Relaxed structures: GaAlP2

Films of GaAlP2 with (11-20) faces were cut to different thicknesses. Each has the bulk's composition, and bare surfaces. The in-plane lattice was held at the bulk's, and all atoms relaxed.

The (11-20) surface of GaAlP2 (P3m1), 3.9 Å film, relaxed in PBE (VASP):
8
Lattice="6.3885 0 0 0 6.727 0 0 0 14.9409" pbc="T T F"
P 5.472 3.424 6.319
P 2.27 5.56 6.341
Ga 3.31 3.644 7.142
Al 0.114 5.311 7.177
Ga 3.31 0.28 7.799
Al 0.114 1.947 7.764
P 5.472 0.061 8.622
P 2.27 2.196 8.6
